Tetragonal MoV2N from first principles

This crystal was derived from ZrNb2N (P4/nmm) by replacing Nb by V, then replacing Zr by Mo.

How was it computed?
Our DFT code relaxed the cell in r2SCAN, with our DFT code's soft PAW datasets, plane waves to 500 eV, Gaussian smearing of 0.1 eV. A copy was also relaxed with the hybrid HSE06 (our DFT code), PBEsol (our DFT code) and the machine-learned potential PET-OMat-S.

Computing times, on virtual CPUs of a shared AMD EPYC server
Method | k-points | One run
r2SCAN (our DFT code) | 11×11×4 | 46 s on 1 CPU
PBEsol (our DFT code) | 11×11×4 | 27 s on 1 CPU
OFR2 (VASP) | 11×11×4 | not given
r2SCAN+SOC (our DFT code) | 11×11×4 | 2 min on 2 CPUs
HSE06 (our DFT code) | 9×9×3 | 79 s on 2 CPUs
PET-OMat-S | n/a | under 1 s on 1 CPU
PBEsol+DMFT (w2dynamics) | 14×14×4 | not given
One run is the wall time to compute the 8-atom cell from scratch, at fixed geometry with those k-points, plus any analysis of its bands, orbitals and charges, which differs between methods. DMFT's k-points and times are for primitive cells, which can have fewer atoms, and one run covers its bands and all the iterations of its loop.

HSE06 tends to make a metal's bands too wide and its moments too large, so a GGA is often nearer to measurement. The density of states is a broadened average over interpolated bands, and can be 20% or more from the value at the Fermi level itself.

Where are the atoms?
The crystal is tetragonal (P4/nmm). Its primitive cell in extended XYZ format, in Å:
8
Lattice="2.9914 0 0 0 2.9914 0 0 0 10.3853" pbc="T T T"
N 1.496 0 9.397
N 0 1.496 0.988
Mo 1.496 0 1.312
Mo 0 1.496 9.073
V 1.496 0 4.473
V 0 1.496 5.912
V 1.496 0 7.376
V 0 1.496 3.01

What is known of its stability?
At 0 K, PBEsol finds no imaginary vibration at the zone centre.

What does the calculation predict?
Property | r2SCAN | HSE06 | PBEsol | PET-OMat-S
Formation energy (eV/atom) | −0.422 | −0.403 | −0.432 | −0.344
Volume per atom (Å³) | 11.62 | 11.40 | 11.38 | 11.73
Bulk modulus (GPa) | 264 | 284 | 270 | 239
Density of states at E_F (states/eV per atom) | 0.61 | 0.36 | 0.67 | n/a
Shear modulus (GPa) | 110 | 120 | 104 | 88
Debye temperature from elasticity (K) | 562 | 583 | 544 | 505
Highest phonon at Γ (cm⁻¹) | n/a | 582 | 545 | 551

It has no band gap in r2SCAN, and the states at the Fermi level are mainly V d and Mo d. It has none in HSE06 either. Dynamical mean-field theory (PBEsol+DMFT in w2dynamics; U = 3.7 eV and J = 0.53 eV on Mo d; U = 5.8 eV and J = 0.64 eV on V d; a static U of 6 eV on N p) describes the paramagnet at 600 K. Such results depend on U and J, and some true Mott insulators stay metals. The paramagnet is a Fermi liquid. It has a mass enhancement of 1.3 and no large unscreened d moment.